Crystal record: Fe6Au13Al7 (R-3)

The starting structure is that of PdAl (R-3), with the Al on one of its sites replaced by Fe, and Pd replaced by Au.

VASP relaxed the atoms and the lattice in PBE, with PBE PAW potentials (Al, Fe_pv, Au), a 520 eV cutoff, Gaussian smearing of 0.1 eV and 5×5×5 k-points along the computed cell's own vectors. The spins are collinear and spin–orbit coupling is left out, so no moment has an orbital part. An atom's moment is the part within a sphere round it, so the atoms' moments needn't add up to the cell's. In a test, such moments on V to Ni lay typically 0.2 to 0.4 μB from measured ordered moments. In a test, a search of spin orders like the one below ended with antiparallel spins for three in four known antiferromagnets, and with parallel ones for seven in eight ferromagnets.

Computing times, on virtual CPUs of a shared server
Method | k-points | Work | Runs | Total CPU time
PBE (VASP) | 5×5×5 | 1 cell of 26 atoms, relaxed | 7 | 9.7 h
A total includes any relaxation, mostly from another method's geometry, and further runs for band edges, spin states, other properties or references, whose cells and meshes can differ.

A machine-learned potential finds that the relaxed structure, once disturbed, distorts and gains about 28 meV per atom or more. The PBE formation energy is against the pure elements, each relaxed by the same method, and has no fitted corrections. In a test on known compounds, such values lay typically 0.05 eV per atom from measured enthalpies, and over 0.18 in one case of ten. It doesn't show whether the crystal is stable against other compounds.

The crystal is trigonal (R-3). Its 26-atom cell in POSCAR format:
Fe6Au13Al7
1.0
0 0 5.4105
0 -9.4218 1.8035
8.1595 4.7109 1.8035
Al Fe Au
7 6 13
Direct
0.1227 0.9185 0.2423
0.365 0.7577 0.6762
0.9588 0.6762 0.9185
0.635 0.2423 0.3238
0.0412 0.3238 0.0815
0.5 0 0
0.8773 0.0815 0.7577
0.1958 0.415 0.6221
0.6108 0.2071 0.585
0.8042 0.585 0.3779
0.3892 0.7929 0.415
0.1821 0.6221 0.2071
0.8179 0.3779 0.7929
0.5725 0.2942 0.0573
0.4275 0.7058 0.9427
0.1665 0.1148 0.5249
0.7187 0.5899 0.1148
0.2813 0.4101 0.8852
0.8335 0.8852 0.4751
0.3702 0.0573 0.7632
0.1334 0.2368 0.2942
0.6914 0.4751 0.5899
0.3086 0.5249 0.4101
0.8666 0.7632 0.7058
0 0 0
0.6298 0.9427 0.2368

Spin moments in μB, in the same order of atoms:
PBE: 0.02 0.02 −0.02 −0.02 0.02 0.00 −0.02 2.70 2.70 −2.70 −2.70 −2.70 2.70 −0.01 0.01 0.00 0.00 0.00 0.00 0.01 0.01 0.00 0.00 −0.01 0.00 −0.01

Property | Method and value
Net spin moment of the 26-atom cell | PBE gives 0.00 μB
Formation energy | PBE gives −0.115 eV/atom
Volume | PBE gives 16.00 Å³ per atom

In PBE the state given has antiparallel spins that cancel, and no gap or one of under 0.1 eV. Its spins started with sizes of 3 μB on Fe. The crystal was first relaxed from a start with parallel spins, and two other patterns of signs were then tried at that geometry. The lower lay 12 meV per atom of Fe below the first state, so it was relaxed in its turn and is the one given. The first had parallel spins, with a net moment of 15.80 μB for this cell. An order that wasn't tried may lie lower. The relaxation kept the symmetry of the atoms and their starting spins. Any distortions of under 0.02 Å were then averaged out.